Cubic La3AlS from first principles

La3AlS was derived from La3AlO (Pm-3m) by replacing O by S.

How was it computed?
We optimised the atoms and lattice with plane-wave r2SCAN in our DFT code, keeping the symmetry. For comparison we relaxed it with the hybrid HSE06 (our DFT code) and PBEsol (our DFT code).

Computing times, on virtual CPUs of a shared AMD EPYC server
Method | k-points | One run
r2SCAN (our DFT code) | 7×7×7 | 26 s on 1 CPU
r2SCAN (VASP) | 7×7×7 | not given
PBEsol (our DFT code) | 7×7×7 | 11 s on 1 CPU
HSE06 (our DFT code) | 6×6×6 | 28 s on 4 CPUs
One run is the wall time to compute the 5-atom cell from scratch, at fixed geometry with those k-points, plus any analysis of its bands, orbitals and charges, which differs between methods.

A machine-learned potential finds that this structure, once disturbed, distorts and gains at least 172 meV per atom. The formation energy's elemental references include the S8 molecule. HSE06 tends to make a metal's bands too wide and its moments too large, so a GGA is often nearer to measurement. The density of states is a broadened average over interpolated bands, and can be 20% or more from the value at the Fermi level itself.

Where are the atoms?
data_La3AlS
_symmetry_space_group_name_H-M 'Pm-3m'
_symmetry_Int_Tables_number 221
_cell_length_a 5.487
_cell_length_b 5.487
_cell_length_c 5.487
_cell_angle_alpha 90
_cell_angle_beta 90
_cell_angle_gamma 90
loop_
_atom_site_label
_atom_site_fract_x
_atom_site_fract_y
_atom_site_fract_z
S1 0.5 0.5 0.5
Al1 0 0 0
La1 0 0.5 0.5

What is known of its stability?
At 0 K, r2SCAN finds no imaginary vibration at the zone centre, though optB88-vdW in the program VASP finds it unstable, with imaginary vibration at the zone centre (down to 37i cm⁻¹).

What does the calculation predict?
Property | r2SCAN | HSE06 | PBEsol
Formation energy (eV/atom) | −0.918 | −0.911 | −0.789
Volume per atom (Å³) | 33.04 | 32.79 | 31.66
Bulk modulus (GPa) | n/a | 56 | 57
Density of states at E_F (states/eV per atom) | 0.57 | 0.42 | 0.63

It has no band gap in r2SCAN, and the states at the Fermi level are mainly La d. It has none in HSE06 either. SCAN in the program GPAW has no result, as it didn't converge within the allowed steps. r2SCAN-L in the program VASP has no result, as it failed a test of convergence.